Relaxed structures: Nb3Al

In Nb3Al, one Nb atom in 24 was replaced by Ti, Mo or Ta. All runs used one cell of 32 atoms, in which the atoms and the lattice relaxed.

Ti substituting for Nb in Nb3Al (Pm-3n), 1 in 24, relaxed in r2SCAN (VASP):
{"group": "I-4m2", "cell": {"a": 10.334, "c": 10.401}, "sites": [["Al", "8i", 0, 0.2482, 0.8731], ["Al", "8i", 0, 0.2515, 0.3772], ["Nb", "2b", 0, 0, 0.5], ["Nb", "2c", 0, 0.5, 0.25], ["Nb", "2d", 0, 0.5, 0.75], ["Nb", "4e", 0, 0, 0.2564], ["Nb", "4f", 0, 0.5, 0.5049], ["Nb", "16j", 0.1209, 0.2501, 0.1266], ["Nb", "16j", 0.1267, 0.2508, 0.6246], ["Ti", "2a", 0, 0, 0]]}

Ti substituting for Nb in Nb3Al (Pm-3n), 1 in 24, relaxed in PBEsol (Quantum ESPRESSO):
{"group": "I-4m2", "cell": {"a": 10.253, "c": 10.318}, "sites": [["Al", "8i", 0, 0.2488, 0.8741], ["Al", "8i", 0, 0.2507, 0.3763], ["Nb", "2b", 0, 0, 0.5], ["Nb", "2c", 0, 0.5, 0.25], ["Nb", "2d", 0, 0.5, 0.75], ["Nb", "4e", 0, 0, 0.2535], ["Nb", "4f", 0, 0.5, 0.5026], ["Nb", "16j", 0.1221, 0.2501, 0.1263], ["Nb", "16j", 0.1252, 0.2508, 0.6247], ["Ti", "2a", 0, 0, 0]]}

Mo substituting for Nb in Nb3Al (Pm-3n), 1 in 24, relaxed in r2SCAN (VASP):
{"group": "I-4m2", "cell": {"a": 10.305, "c": 10.408}, "sites": [["Al", "8i", 0, 0.2486, 0.8765], ["Al", "8i", 0, 0.249, 0.3742], ["Mo", "2a", 0, 0, 0], ["Nb", "2b", 0, 0, 0.5], ["Nb", "2c", 0, 0.5, 0.25], ["Nb", "2d", 0, 0.5, 0.75], ["Nb", "4e", 0, 0, 0.243], ["Nb", "4f", 0, 0.5, 0.0003], ["Nb", "16j", 0.1223, 0.2488, 0.6258], ["Nb", "16j", 0.1236, 0.25, 0.1239]]}

Ta substituting for Nb in Nb3Al (Pm-3n), 1 in 24, relaxed in r2SCAN (VASP):
{"group": "I-4m2", "cell": {"a": 10.323, "c": 10.434}, "sites": [["Al", "8i", 0, 0.2487, 0.8737], ["Al", "8i", 0, 0.2511, 0.376], ["Nb", "2b", 0, 0, 0.5], ["Nb", "2c", 0, 0.5, 0.25], ["Nb", "2d", 0, 0.5, 0.75], ["Nb", "4e", 0, 0, 0.2558], ["Nb", "4f", 0, 0.5, 0.5022], ["Nb", "16j", 0.1212, 0.2486, 0.125], ["Nb", "16j", 0.1246, 0.2507, 0.6245], ["Ta", "2a", 0, 0, 0]]}
